Computed properties of BaSnCS (R3m)

BaSnCS was built from PbSnCS (R3m; itself made from InSb by substitution) by replacing Pb by Ba.

Method
VASP relaxed the cell in PBE+D3(BJ), with PBE PAW potentials (C, S, Sn_d, Ba_sv), a 520 eV cutoff, Gaussian smearing of 0.1 eV.

Computing times, on virtual CPUs of a shared server
Method | k-points | One run
PBE+D3(BJ) (VASP) | 13×13×13 | 4.3 min on 2 CPUs
r2SCAN+rVV10 (VASP) | 13×13×13 | 8 min on 4 CPUs
One run is the wall time to compute the 4-atom cell from scratch, at fixed geometry with those k-points, plus any analysis of its bands, orbitals and charges, which differs between methods.

A machine-learned potential finds that this structure, once disturbed, distorts and gains at least 171 meV per atom. The formation energy's elemental references include diamond-cubic C and the S8 molecule.

Structure
The crystal is trigonal (R3m). Its primitive cell in extended XYZ format, in Å:
4
Lattice="-3.8371 0 0 1.9186 -3.3231 0 1.9186 1.1077 7.8194" pbc="T T T"
C 0 -2.215 4.603
S -1.919 -1.108 1.473
Sn 1.919 -1.108 4.032
Ba 0 -2.215 7.486

Ba has 1 C at 2.88 and 3 S at 2.86 Å; Sn has 3 C at 2.29 and 1 S at 2.56 Å.

Properties
Property | PBE+D3(BJ)
Formation energy (eV/atom) | 0.009
Volume per atom (Å³) | 24.93

It has no band gap in PBE+D3(BJ).